Crystal record: YNi2GeSb (I4mm)

YNi2GeSb was built from YNi2GeP (I4mm) by replacing P by Sb.

We optimised the atoms and lattice with plane-wave r2SCAN in our DFT code, keeping the symmetry. For comparison we relaxed it with the hybrid HSE06 (our DFT code), PBEsol (our DFT code) and the machine-learned potential PET-OMat-S.

Computing times, on virtual CPUs of a shared AMD EPYC server
Method | k-points | One run
r2SCAN (our DFT code) | 9×9×9 | 66 s on 1 CPU
r2SCAN (VASP) | 9×9×9 | not given
PBEsol (our DFT code) | 9×9×9 | 43 s on 1 CPU
rSCAN (GPAW) | 9×9×9 | not given
HSE06 (our DFT code) | 7×7×7 | 37 s on 4 CPUs
PET-OMat-S | n/a | under 1 s on 1 CPU
PBEsol+DMFT (w2dynamics) | 12×12×12 | not given
One run is the wall time to compute the 5-atom cell from scratch, at fixed geometry with those k-points, plus any analysis of its bands, orbitals and charges, which differs between methods. DMFT's k-points and times are for primitive cells, which can have fewer atoms, and one run covers its bands and all the iterations of its loop.

The properties listed below are for a state with no moment on Ni. HSE06 tends to make a metal's bands too wide and its moments too large, so a GGA is often nearer to measurement. The density of states is a broadened average over interpolated bands, and can be 20% or more from the value at the Fermi level itself.

Property | r2SCAN | HSE06 | PBEsol | PET-OMat-S
Formation energy (eV/atom) | −0.656 | −0.732 | −0.672 | −0.613
Volume per atom (Å³) | 17.63 | 17.50 | 17.26 | 17.91
Bulk modulus (GPa) | n/a | 116 | 118 | n/a
Density of states at E_F (states/eV per atom) | 0.45 | 0.33 | 0.47 | n/a
Highest phonon at Γ (cm⁻¹) | 264 | 262 | 275 | 260

It has no band gap in r2SCAN. It has none in HSE06 either. Dynamical mean-field theory (PBEsol+DMFT in w2dynamics; U = 8.5 eV and J = 0.93 eV on Ni d; a static U of 2 eV on Sb p) describes the paramagnet at 600 K. Such results depend on U and J, and some true Mott insulators stay metals. The paramagnet is a Fermi liquid. It has a mass enhancement of 1.2 and no large unscreened d moment.

At 0 K, r2SCAN finds no imaginary vibration at the zone centre, though PET-OMat-S finds a vibration that is very soft or unstable.

{"space_group": "I4mm (No. 107)", "abc_angstrom": [4.148, 4.148, 10.248], "angles": [90, 90, 90], "sites": [["Sb", "2a", 0, 0, 0.3765], ["Ni", "4b", 0, 0.5, 0.2425], ["Ge", "2a", 0, 0, 0.6398], ["Y", "2a", 0, 0, 0.0155]]}